Relaxed structures: MgZnO2

One point defect at a time was put into MgZnO2: Mg vacancy (site 3 of 3); Zn vacancy (site 2 of 3). The perfect cell has 24 atoms. Its lattice was held, and the atoms relaxed.

MgZnO2 (Pm), relaxed in r2SCAN (VASP):
{"group": "Pm", "cell": {"a": 5.58, "b": 3.227, "c": 7.882, "beta": 90.07}, "sites": [["Mg", "1a", 0.0012, 0, 0.998], ["Mg", "1a", 0.3322, 0, 0.666], ["Mg", "1b", 0.4992, 0.5, 0.9985], ["O", "1a", 0.3337, 0, 0.9156], ["O", "1a", 0.6647, 0, 0.5848], ["O", "1a", 0.9999, 0, 0.2477], ["O", "1b", 0.1693, 0.5, 0.585], ["O", "1b", 0.4994, 0.5, 0.2481], ["O", "1b", 0.8335, 0.5, 0.9196], ["Zn", "1a", 0.667, 0, 0.3343], ["Zn", "1b", 0.1651, 0.5, 0.3347], ["Zn", "1b", 0.8349, 0.5, 0.6678]]}

A neutral Mg vacancy (site 3 of 3) in MgZnO2 (Pm), 24-atom cell, spin-polarized, relaxed in r2SCAN (VASP):
23
Lattice="0.0122 -3.2272 5.5799 -0.0122 -3.2272 -5.5799 7.8817 -3.2272 -0.0076" pbc="T T T"
O 1.976 -4.849 -2.793
Mg 7.869 -4.843 -2.806
O 7.432 -6.454 -1.886
Zn 2.594 -4.826 -0.918
Zn 2.594 -1.628 -0.918
O 4.515 -4.639 -0.823
O 1.946 -6.454 -0.001
Mg 7.814 -6.454 -0.022
O 1.908 -3.227 0.036
Mg 7.857 -3.227 -0.021
O 7.245 -8.07 0.919
Zn 5.293 -8.049 0.923
Zn 5.293 -4.86 0.923
O 7.245 -4.838 0.919
O 4.577 -3.227 1.705
O 4.615 -6.454 1.849
Zn 2.636 -6.454 1.853
Zn 2.65 -3.227 1.868
O 1.988 -4.833 2.787
Mg 7.881 -4.839 2.774
Mg 5.312 -6.454 3.664
O 7.252 -6.454 3.695
O 4.527 -5.043 4.757

A neutral Mg vacancy (site 3 of 3) in MgZnO2 (Pm), 24-atom cell, spin-polarized, relaxed in PBEsol (VASP):
23
Lattice="0.0175 -3.2364 5.5826 -0.0175 -3.2364 -5.5826 7.8799 -3.2364 0" pbc="T T T"
O 1.983 -4.868 -2.796
O 7.481 -6.473 -1.879
Zn 2.615 -4.849 -0.917
Zn 2.615 -1.623 -0.917
O 4.518 -4.683 -0.829
O 1.937 -6.473 0
Mg 7.807 -6.473 -0.001
O 1.92 -3.236 0.034
Mg 7.837 -3.236 -0.008
Zn 5.265 -8.081 0.921
O 7.226 -8.091 0.93
Zn 5.265 -4.864 0.921
O 7.226 -4.854 0.93
O 4.59 -3.236 1.735
O 4.606 -6.473 1.847
Zn 2.631 -6.473 1.855
Zn 2.678 -3.236 1.866
Mg 7.88 -8.081 2.781
Mg 7.88 -4.865 2.781
O 2 -4.841 2.787
Mg 5.29 -6.473 3.682
O 7.243 -6.473 3.706
O 4.536 -5.026 4.754

A neutral Zn vacancy (site 2 of 3) in MgZnO2 (Pm), 24-atom cell, spin-polarized, relaxed in r2SCAN (VASP):
23
Lattice="0.0122 -3.2272 5.5799 -0.0122 -3.2272 -5.5799 7.8817 -3.2272 -0.0076" pbc="T T T"
O 1.96 -4.841 -2.789
Mg 7.83 -4.841 -2.808
O 7.231 -6.454 -1.867
Mg 5.293 -6.426 -1.83
Mg 5.293 -3.255 -1.83
Zn 2.637 -4.841 -0.916
O 4.615 -4.841 -0.941
Zn 2.622 -1.614 -0.934
Mg 7.867 -9.673 -0.01
O 1.968 -6.463 -0.005
Mg 7.867 -6.463 -0.01
O 1.968 -3.218 -0.005
O 7.404 -8.068 0.914
Zn 5.306 -4.841 0.897
O 7.262 -4.841 0.918
Zn 2.61 -6.444 1.858
Zn 2.61 -3.237 1.858
O 4.535 -6.263 1.963
O 4.535 -3.418 1.963
O 1.925 -4.841 2.8
Mg 7.878 -4.841 2.788
O 7.243 -6.455 3.713
O 4.53 -4.841 4.404

A neutral Zn vacancy (site 2 of 3) in MgZnO2 (Pm), 24-atom cell, spin-polarized, relaxed in PBEsol (VASP):
23
Lattice="0.0175 -3.2364 5.5826 -0.0175 -3.2364 -5.5826 7.8799 -3.2364 0" pbc="T T T"
O 1.96 -4.855 -2.794
Mg 7.833 -4.855 -2.782
O 7.22 -6.471 -1.857
Mg 5.267 -6.449 -1.834
Mg 5.267 -3.26 -1.834
Zn 2.628 -4.855 -0.915
O 4.598 -4.855 -0.928
O 1.964 -6.485 -0.004
Mg 7.853 -6.469 -0.001
O 1.964 -3.224 -0.004
Mg 7.853 -3.24 -0.001
O 7.446 -8.091 0.931
Zn 5.271 -4.855 0.923
O 7.238 -4.855 0.932
Zn 2.642 -6.47 1.854
O 4.549 -6.318 1.94
O 4.549 -3.391 1.94
Zn 2.642 -3.239 1.854
O 1.949 -4.855 2.794
Mg 7.87 -4.855 2.8
O 7.238 -6.475 3.726
O 4.532 -4.855 4.432
Zn 2.657 -4.855 4.652
